Relaxed structures: Rb3SbF6

In Rb3SbF6, a fraction x of the Rb atoms was replaced by Cs. Every composition used one cell of 10 atoms with 3 of these sites, and the atoms and the lattice relaxed.

Rb3SbF6 (R3), relaxed in optB86b-vdW (VASP):
{"group": "R3", "cell": {"a": 6.823, "c": 15.321}, "sites": [["F", "9b", 0.0132, 0.3986, 0.0342], ["F", "9b", 0.0412, 0.7911, 0.8391], ["Rb", "3a", 0, 0, 0.2476], ["Rb", "3a", 0, 0, 0.4948], ["Rb", "3a", 0, 0, 0.9985], ["Sb", "3a", 0, 0, 0.7497]]}

Rb3SbF6 (R3), relaxed in r2SCAN+D4 (our DFT code):
{"group": "R3", "cell": {"a": 6.817, "c": 15.175}, "sites": [["F", "9b", 0.0198, 0.3973, 0.0381], ["F", "9b", 0.0423, 0.7978, 0.8358], ["Rb", "3a", 0, 0, 0.2485], ["Rb", "3a", 0, 0, 0.4953], ["Rb", "3a", 0, 0, 0.9981], ["Sb", "3a", 0, 0, 0.7472]]}

Rb3SbF6 (R3), relaxed in PBEsol+D3 (SIESTA):
{"group": "R3", "cell": {"a": 6.775, "c": 15.4}, "sites": [["F", "9b", 0.0117, 0.3973, 0.0333], ["F", "9b", 0.0404, 0.7849, 0.8411], ["Rb", "3a", 0, 0, 0.2489], ["Rb", "3a", 0, 0, 0.4917], ["Rb", "3a", 0, 0, 0.9962], ["Sb", "3a", 0, 0, 0.7508]]}

CsRb2SbF6 (R3), relaxed in PBEsol (our DFT code):
{"group": "R3", "cell": {"a": 6.844, "c": 16.089}, "sites": [["Cs", "3a", 0, 0, 0.0019], ["F", "9b", 0.014, 0.4204, 0.0349], ["F", "9b", 0.0542, 0.7978, 0.8371], ["Rb", "3a", 0, 0, 0.2524], ["Rb", "3a", 0, 0, 0.4867], ["Sb", "3a", 0, 0, 0.7536]]}

CsRb2SbF6 (R3), relaxed in optB86b-vdW (VASP):
{"group": "R3", "cell": {"a": 6.87, "c": 15.789}, "sites": [["Cs", "3a", 0, 0, 0.0055], ["F", "9b", 0.014, 0.4248, 0.0331], ["F", "9b", 0.0551, 0.7977, 0.8374], ["Rb", "3a", 0, 0, 0.2493], ["Rb", "3a", 0, 0, 0.493], ["Sb", "3a", 0, 0, 0.7514]]}

CsRb2SbF6 (R3), relaxed in r2SCAN+D4 (our DFT code):
{"group": "R3", "cell": {"a": 6.88, "c": 15.583}, "sites": [["Cs", "3a", 0, 0, 0.0054], ["F", "9b", 0.0231, 0.4243, 0.0378], ["F", "9b", 0.0588, 0.8086, 0.8332], ["Rb", "3a", 0, 0, 0.2502], ["Rb", "3a", 0, 0, 0.4944], ["Sb", "3a", 0, 0, 0.7475]]}

CsRb2SbF6 (R3), relaxed in PBEsol+D3 (SIESTA):
{"group": "R3", "cell": {"a": 6.811, "c": 15.818}, "sites": [["Cs", "3a", 0, 0, 0.0042], ["F", "9b", 0.0117, 0.4224, 0.0317], ["F", "9b", 0.0525, 0.7889, 0.8396], ["Rb", "3a", 0, 0, 0.2498], ["Rb", "3a", 0, 0, 0.4897], ["Sb", "3a", 0, 0, 0.7528]]}

Cs2RbSbF6 (R3), relaxed in PBEsol (our DFT code) (doubtful: two programs disagree under PBEsol):
{"group": "R3", "cell": {"a": 6.921, "c": 15.993}, "sites": [["Cs", "3a", 0, 0, 0.0029], ["Cs", "3a", 0, 0, 0.4982], ["F", "9b", 0.0091, 0.4213, 0.0316], ["F", "9b", 0.0693, 0.8112, 0.8365], ["Rb", "3a", 0, 0, 0.2531], ["Sb", "3a", 0, 0, 0.7523]]}

Cs3SbF6 (R3), relaxed in PBEsol (our DFT code):
{"group": "R3", "cell": {"a": 7.059, "c": 16.251}, "sites": [["Cs", "3a", 0, 0, 0.2505], ["Cs", "3a", 0, 0, 0.4944], ["Cs", "3a", 0, 0, 0.9989], ["F", "9b", 0.0046, 0.4038, 0.0366], ["F", "9b", 0.048, 0.8047, 0.835], ["Sb", "3a", 0, 0, 0.7519]]}

Cs3SbF6 (R3), relaxed in PBEsol+D3 (SIESTA):
{"group": "R3", "cell": {"a": 7.022, "c": 15.879}, "sites": [["Cs", "3a", 0, 0, 0.0009], ["Cs", "3a", 0, 0, 0.2478], ["Cs", "3a", 0, 0, 0.4985], ["F", "9b", 0.0036, 0.4054, 0.0336], ["F", "9b", 0.0473, 0.798, 0.8374], ["Sb", "3a", 0, 0, 0.7503]]}
